Relaxed structures: TiHg

The outermost plane of Hg on both faces of a (101) film of TiHg was replaced by Pd, Ag or Cd. The film has 12 atoms in its cell. They relaxed, at the in-plane lattice that an earlier step gave it.

A (101) film of TiHg, about 14 Å thick, spin-polarized, relaxed in PBEsol (doubtful):
12
Lattice="5.0167 0 0 0 2.9802 0 0 0 24.9896" pbc="T T F"
Hg 0.492 1.49 6.393
Ti 2.972 0 6.651
Ti 1.343 0 8.867
Hg 3.87 1.49 8.927
Ti 4.604 0 11.321
Hg 2.09 1.49 11.283
Ti 2.85 0 13.669
Hg 0.347 1.49 13.707
Ti 1.093 0 16.122
Hg 3.584 1.49 16.062
Ti 4.481 0 18.339
Hg 1.945 1.49 18.596

A (101) film of TiHg, about 14 Å thick, with Pd for the outermost Hg, spin-polarized, relaxed in PBEsol (doubtful):
12
Lattice="5.0167 0 0 0 2.9802 0 0 0 25.2032" pbc="T T F"
Ti 3.093 0 6.77
Pd 0.724 1.49 6.849
Ti 1.37 0 8.917
Hg 3.891 1.49 9.048
Ti 4.602 0 11.443
Hg 2.091 1.49 11.369
Ti 2.851 0 13.761
Hg 0.346 1.49 13.835
Hg 3.563 1.49 16.156
Ti 1.067 0 16.286
Ti 4.361 0 18.433
Pd 1.712 1.49 18.354

A (101) film of TiHg, about 14 Å thick, with Ag for the outermost Hg, spin-polarized, relaxed in PBEsol (doubtful):
12
Lattice="5.0167 0 0 0 2.9802 0 0 0 25.2032" pbc="T T F"
Ag 0.516 1.49 6.665
Ti 2.96 0 6.794
Ti 1.353 0 8.96
Hg 3.872 1.49 9.041
Ti 4.605 0 11.421
Hg 2.094 1.49 11.387
Ti 2.848 0 13.782
Hg 0.343 1.49 13.816
Ti 1.084 0 16.243
Hg 3.581 1.49 16.162
Ti 4.493 0 18.409
Ag 1.921 1.49 18.538

A (101) film of TiHg, about 14 Å thick, with Cd for the outermost Hg, spin-polarized, relaxed in PBEsol (doubtful):
12
Lattice="5.0167 0 0 0 2.9802 0 0 0 25.2032" pbc="T T F"
Cd 0.414 1.49 6.474
Ti 2.895 0 6.796
Ti 1.327 0 8.98
Hg 3.869 1.49 9.024
Ti 4.599 0 11.427
Hg 2.091 1.49 11.389
Ti 2.855 0 13.776
Hg 0.346 1.49 13.814
Ti 1.11 0 16.223
Hg 3.585 1.49 16.179
Ti 4.558 0 18.407
Cd 2.022 1.49 18.729
